Relaxed structures from a DFT study of Ir on Si's site in Si (Fd-3m)

They can include metastable forms, forms that only their symmetry keeps from distorting, and reference structures, such as a clean host or a free molecule. Many lattices were held, and may come from another functional.

A supercell with the defect (1 Ir and 63 Si atoms, charge +1), relaxed in r2SCAN:
64
Lattice="0 0 10.8796 0 -10.8796 0 10.8796 0 0" pbc="T T T"
Ir 0.68 -10.2 0.679
Si 6.12 -10.2 0.679
Si 3.398 -7.481 0.698
Si 8.841 -7.482 0.66
Si 0.68 -4.76 0.679
Si 6.12 -4.76 0.679
Si 3.398 -2.038 0.66
Si 8.842 -2.038 0.698
Si 10.213 -8.853 2.026
Si 4.767 -8.84 2.039
Si 2.04 -6.113 2.039
Si 7.482 -6.122 2.046
Si 4.758 -3.398 2.046
Si 10.2 -3.407 2.039
Si 2.027 -0.667 2.026
Si 7.473 -0.68 2.039
Si 3.398 -10.18 3.397
Si 8.841 -10.219 3.397
Si 0.699 -7.481 3.397
Si 6.12 -7.479 3.4
Si 3.401 -4.759 3.4
Si 8.839 -4.76 3.4
Si 0.661 -2.038 3.397
Si 6.119 -2.041 3.4
Si 2.04 -8.84 4.766
Si 7.482 -8.833 4.757
Si 4.761 -6.119 4.76
Si 10.193 -6.122 4.757
Si 2.046 -3.398 4.757
Si 7.479 -3.401 4.76
Si 4.758 -0.687 4.757
Si 10.2 -0.68 4.766
Si 0.68 -10.2 6.119
Si 6.12 -10.2 6.119
Si 3.401 -7.479 6.12
Si 8.839 -7.479 6.118
Si 0.68 -4.76 6.119
Si 6.12 -4.76 6.119
Si 3.401 -2.041 6.118
Si 8.839 -2.041 6.12
Si 4.758 -8.833 7.481
Si 10.2 -8.84 7.472
Si 2.046 -6.122 7.481
Si 7.479 -6.119 7.478
Si 4.761 -3.401 7.478
Si 10.193 -3.397 7.481
Si 2.04 -0.68 7.472
Si 7.482 -0.686 7.481
Si 3.398 -10.219 8.841
Si 8.842 -10.18 8.841
Si 0.661 -7.482 8.841
Si 6.119 -7.479 8.838
Si 3.401 -4.76 8.838
Si 8.839 -4.759 8.838
Si 0.699 -2.038 8.841
Si 6.12 -2.041 8.838
Si 2.027 -8.853 10.212
Si 7.473 -8.84 10.199
Si 4.758 -6.122 10.192
Si 10.2 -6.113 10.199
Si 2.04 -3.407 10.199
Si 7.482 -3.397 10.192
Si 4.767 -0.68 10.199
Si 10.213 -0.667 10.212

A supercell with the defect (1 Ir and 215 Si atoms, charge +1), relaxed in r2SCAN:
216
Lattice="0 0 16.3194 0 -16.3194 0 16.3194 0 0" pbc="T T T"
Ir 0.68 -15.64 0.68
Si 6.125 -15.64 0.68
Si 11.555 -15.64 0.68
Si 3.397 -12.923 0.698
Si 8.84 -12.919 0.68
Si 14.283 -12.923 0.661
Si 0.68 -10.195 0.68
Si 6.117 -10.203 0.684
Si 11.563 -10.203 0.676
Si 3.401 -7.48 0.68
Si 8.84 -7.48 0.68
Si 14.279 -7.48 0.68
Si 0.68 -4.765 0.68
Si 6.117 -4.757 0.676
Si 11.563 -4.757 0.684
Si 3.397 -2.037 0.661
Si 8.84 -2.041 0.68
Si 14.283 -2.037 0.698
Si 4.768 -14.279 2.04
Si 10.197 -14.279 2.04
Si 15.655 -14.295 2.024
Si 2.04 -11.55 2.04
Si 7.48 -11.559 2.04
Si 12.923 -11.563 2.046
Si 4.76 -8.838 2.04
Si 10.201 -8.841 2.041
Si 15.639 -8.837 2.04
Si 2.04 -6.122 2.04
Si 7.477 -6.117 2.041
Si 12.919 -6.12 2.04
Si 4.756 -3.396 2.046
Si 10.198 -3.4 2.04
Si 15.639 -3.409 2.04
Si 2.024 -0.664 2.024
Si 7.482 -0.68 2.04
Si 12.91 -0.68 2.04
Si 14.283 -15.658 3.396
Si 3.397 -15.621 3.396
Si 8.84 -15.64 3.401
Si 0.699 -12.923 3.396
Si 6.124 -12.917 3.403
Si 11.559 -12.922 3.398
Si 3.403 -10.196 3.403
Si 8.84 -10.2 3.399
Si 14.282 -10.199 3.398
Si 0.68 -7.48 3.401
Si 6.12 -7.479 3.399
Si 11.559 -7.481 3.399
Si 3.398 -4.76 3.398
Si 8.839 -4.76 3.399
Si 14.277 -4.764 3.403
Si 0.662 -2.037 3.396
Si 6.12 -2.038 3.398
Si 11.556 -2.043 3.403
Si 2.04 -14.279 4.769
Si 7.48 -14.279 4.76
Si 12.923 -14.274 4.757
Si 4.76 -11.559 4.76
Si 10.2 -11.559 4.76
Si 15.634 -11.563 4.757
Si 2.04 -8.838 4.76
Si 7.48 -8.839 4.76
Si 12.919 -8.84 4.76
Si 4.76 -6.119 4.76
Si 10.199 -6.12 4.76
Si 15.639 -6.12 4.76
Si 2.045 -3.396 4.757
Si 7.479 -3.4 4.76
Si 12.919 -3.4 4.76
Si 4.756 -0.685 4.757
Si 10.198 -0.68 4.76
Si 15.639 -0.68 4.769
Si 0.68 -15.64 6.124
Si 6.117 -15.636 6.116
Si 11.563 -15.643 6.116
Si 3.403 -12.917 6.123
Si 8.84 -12.92 6.12
Si 14.282 -12.922 6.12
Si 0.684 -10.203 6.116
Si 6.12 -10.2 6.12
Si 11.56 -10.2 6.119
Si 3.4 -7.479 6.12
Si 8.84 -7.48 6.12
Si 14.28 -7.481 6.12
Si 0.676 -4.757 6.116
Si 6.12 -4.76 6.119
Si 11.559 -4.76 6.12
Si 3.398 -2.038 6.12
Si 8.839 -2.04 6.12
Si 14.277 -2.043 6.123
Si 4.76 -14.279 7.481
Si 10.201 -14.278 7.478
Si 15.639 -14.279 7.482
Si 2.04 -11.559 7.481
Si 7.48 -11.559 7.48
Si 12.919 -11.559 7.48
Si 4.76 -8.839 7.48
Si 10.199 -8.839 7.48
Si 15.638 -8.841 7.478
Si 2.04 -6.117 7.478
Si 7.48 -6.12 7.48
Si 12.919 -6.12 7.48
Si 4.76 -3.4 7.48
Si 10.199 -3.4 7.48
Si 15.639 -3.4 7.481
Si 2.04 -0.68 7.482
Si 7.477 -0.681 7.478
Si 12.919 -0.68 7.481
Si 3.401 -15.64 8.839
Si 8.84 -15.64 8.839
Si 14.279 -15.64 8.839
Si 0.68 -12.919 8.839
Si 6.12 -12.92 8.84
Si 11.559 -12.92 8.839
Si 3.4 -10.2 8.84
Si 8.84 -10.2 8.839
Si 14.28 -10.2 8.839
Si 0.68 -7.48 8.839
Si 6.12 -7.48 8.839
Si 11.56 -7.48 8.839
Si 3.4 -4.76 8.839
Si 8.84 -4.76 8.839
Si 14.28 -4.76 8.84
Si 0.68 -2.041 8.839
Si 6.12 -2.04 8.839
Si 11.559 -2.04 8.84
Si 2.04 -14.279 10.197
Si 7.477 -14.278 10.202
Si 12.919 -14.279 10.199
Si 4.76 -11.559 10.2
Si 10.199 -11.559 10.2
Si 15.639 -11.559 10.199
Si 2.04 -8.841 10.202
Si 7.48 -8.839 10.2
Si 12.919 -8.839 10.2
Si 4.76 -6.12 10.2
Si 10.199 -6.12 10.2
Si 15.638 -6.117 10.202
Si 2.04 -3.4 10.199
Si 7.48 -3.4 10.2
Si 12.919 -3.4 10.2
Si 4.76 -0.68 10.199
Si 10.201 -0.681 10.202
Si 15.639 -0.68 10.197
Si 0.68 -15.64 11.554
Si 6.117 -15.643 11.563
Si 11.563 -15.636 11.563
Si 3.398 -12.922 11.559
Si 8.839 -12.92 11.559
Si 14.277 -12.917 11.556
Si 0.676 -10.203 11.563
Si 6.12 -10.2 11.56
Si 11.559 -10.2 11.559
Si 3.4 -7.481 11.559
Si 8.84 -7.48 11.559
Si 14.28 -7.479 11.559
Si 0.684 -4.757 11.563
Si 6.12 -4.76 11.559
Si 11.56 -4.76 11.56
Si 3.403 -2.043 11.556
Si 8.84 -2.04 11.559
Si 14.282 -2.038 11.559
Si 4.756 -14.274 12.923
Si 10.198 -14.279 12.919
Si 15.639 -14.279 12.911
Si 2.045 -11.563 12.923
Si 7.479 -11.559 12.919
Si 12.919 -11.559 12.92
Si 4.76 -8.84 12.919
Si 10.199 -8.839 12.92
Si 15.639 -8.838 12.919
Si 2.04 -6.12 12.919
Si 7.48 -6.12 12.92
Si 12.919 -6.119 12.919
Si 4.76 -3.4 12.92
Si 10.2 -3.4 12.919
Si 15.634 -3.396 12.923
Si 2.04 -0.68 12.911
Si 7.48 -0.68 12.919
Si 12.923 -0.685 12.923
Si 3.397 -15.658 14.283
Si 8.84 -15.64 14.278
Si 14.283 -15.621 14.283
Si 0.662 -12.923 14.283
Si 6.12 -12.922 14.281
Si 11.556 -12.917 14.276
Si 3.398 -10.199 14.281
Si 8.839 -10.2 14.279
Si 14.277 -10.196 14.276
Si 0.68 -7.48 14.278
Si 6.12 -7.481 14.279
Si 11.559 -7.479 14.279
Si 3.403 -4.764 14.276
Si 8.84 -4.76 14.279
Si 14.282 -4.76 14.281
Si 0.699 -2.037 14.283
Si 6.124 -2.043 14.276
Si 11.559 -2.038 14.281
Si 7.482 -14.279 15.64
Si 12.91 -14.279 15.639
Si 4.756 -11.563 15.634
Si 10.198 -11.559 15.64
Si 15.639 -11.55 15.639
Si 2.04 -8.837 15.64
Si 7.477 -8.841 15.639
Si 12.919 -8.838 15.64
Si 4.76 -6.12 15.64
Si 10.201 -6.117 15.639
Si 15.639 -6.122 15.64
Si 2.04 -3.409 15.639
Si 7.48 -3.4 15.64
Si 12.923 -3.396 15.634
Si 4.768 -0.68 15.639
Si 10.197 -0.68 15.64
Si 2.024 -14.295 15.656
Si 15.655 -0.664 15.656

A supercell with the defect (1 Ir and 63 Si atoms, charge +1), relaxed in HSE06 with r2SCAN's correction to the forces for the k-mesh:
64
Lattice="0 0 10.8634 0 -10.8634 0 10.8634 0 0" pbc="T T T"
Ir 0.679 -10.185 0.679
Si 6.112 -10.185 0.678
Si 3.393 -7.472 0.699
Si 8.829 -7.471 0.658
Si 0.68 -4.754 0.678
Si 6.112 -4.754 0.678
Si 3.395 -2.037 0.657
Si 8.83 -2.035 0.699
Si 4.759 -8.825 2.038
Si 10.193 -8.835 2.028
Si 2.036 -6.102 2.038
Si 7.47 -6.112 2.044
Si 4.75 -3.392 2.044
Si 10.183 -3.401 2.038
Si 2.025 -0.667 2.025
Si 7.46 -0.678 2.038
Si 3.393 -10.164 3.391
Si 8.829 -10.205 3.393
Si 0.7 -7.471 3.393
Si 6.112 -7.468 3.395
Si 3.397 -4.753 3.395
Si 8.826 -4.754 3.395
Si 0.659 -2.035 3.391
Si 6.111 -2.039 3.394
Si 2.036 -8.825 4.761
Si 7.47 -8.819 4.752
Si 4.752 -6.108 4.755
Si 10.177 -6.112 4.752
Si 2.042 -3.391 4.75
Si 7.466 -3.394 4.755
Si 4.749 -0.684 4.75
Si 10.183 -0.678 4.761
Si 0.68 -10.185 6.11
Si 6.112 -10.186 6.11
Si 3.397 -7.469 6.11
Si 8.826 -7.468 6.109
Si 0.68 -4.754 6.11
Si 6.112 -4.754 6.11
Si 3.397 -2.039 6.108
Si 8.827 -2.039 6.11
Si 4.749 -8.82 7.472
Si 10.183 -8.825 7.462
Si 2.042 -6.113 7.473
Si 7.466 -6.108 7.469
Si 4.753 -3.395 7.468
Si 10.177 -3.392 7.472
Si 2.036 -0.678 7.461
Si 7.471 -0.684 7.473
Si 3.395 -10.207 8.826
Si 8.83 -10.164 8.828
Si 0.659 -7.472 8.828
Si 6.111 -7.469 8.824
Si 3.397 -4.755 8.824
Si 8.827 -4.753 8.824
Si 0.701 -2.037 8.826
Si 6.113 -2.039 8.824
Si 2.025 -8.838 10.196
Si 7.46 -8.825 10.186
Si 4.749 -6.113 10.179
Si 10.183 -6.102 10.186
Si 2.036 -3.402 10.185
Si 7.471 -3.391 10.179
Si 4.76 -0.678 10.185
Si 10.196 -0.667 10.196

A supercell with the defect (1 Ir and 63 Si atoms, charge +1), relaxed in PBEsol with r2SCAN's correction to the forces for the k-mesh:
64
Lattice="0 0 10.8716 0 -10.8716 0 10.8716 0 0" pbc="T T T"
Ir 0.678 -10.19 0.681
Si 6.116 -10.193 0.678
Si 3.395 -7.479 0.696
Si 8.837 -7.478 0.659
Si 0.681 -4.758 0.678
Si 6.116 -4.757 0.68
Si 3.395 -2.036 0.66
Si 8.838 -2.036 0.697
Si 4.762 -8.833 2.038
Si 10.208 -8.849 2.022
Si 2.037 -6.108 2.038
Si 7.476 -6.117 2.045
Si 4.752 -3.393 2.047
Si 10.192 -3.403 2.038
Si 2.018 -0.659 2.019
Si 7.467 -0.679 2.038
Si 3.395 -10.175 3.393
Si 8.837 -10.213 3.393
Si 0.7 -7.478 3.393
Si 6.117 -7.475 3.397
Si 3.398 -4.757 3.397
Si 8.834 -4.758 3.397
Si 0.662 -2.036 3.393
Si 6.116 -2.039 3.397
Si 2.037 -8.833 4.763
Si 7.476 -8.826 4.754
Si 4.757 -6.114 4.758
Si 10.185 -6.117 4.754
Si 2.044 -3.394 4.755
Si 7.473 -3.398 4.758
Si 4.753 -0.685 4.755
Si 10.192 -0.678 4.763
Si 0.681 -10.193 6.114
Si 6.116 -10.192 6.115
Si 3.398 -7.474 6.115
Si 8.834 -7.475 6.114
Si 0.679 -4.757 6.115
Si 6.116 -4.757 6.114
Si 3.399 -2.04 6.114
Si 8.833 -2.039 6.115
Si 4.752 -8.825 7.478
Si 10.192 -8.833 7.468
Si 2.044 -6.117 7.478
Si 7.473 -6.114 7.474
Si 4.757 -3.398 7.474
Si 10.184 -3.393 7.479
Si 2.037 -0.678 7.469
Si 7.476 -0.685 7.478
Si 3.395 -10.211 8.836
Si 8.838 -10.175 8.835
Si 0.663 -7.479 8.835
Si 6.116 -7.474 8.832
Si 3.399 -4.757 8.831
Si 8.833 -4.757 8.832
Si 0.699 -2.036 8.835
Si 6.116 -2.04 8.832
Si 2.018 -8.853 10.213
Si 7.467 -8.833 10.193
Si 4.753 -6.117 10.187
Si 10.192 -6.108 10.193
Si 2.037 -3.403 10.194
Si 7.476 -3.394 10.187
Si 4.762 -0.678 10.194
Si 10.212 -0.659 10.213
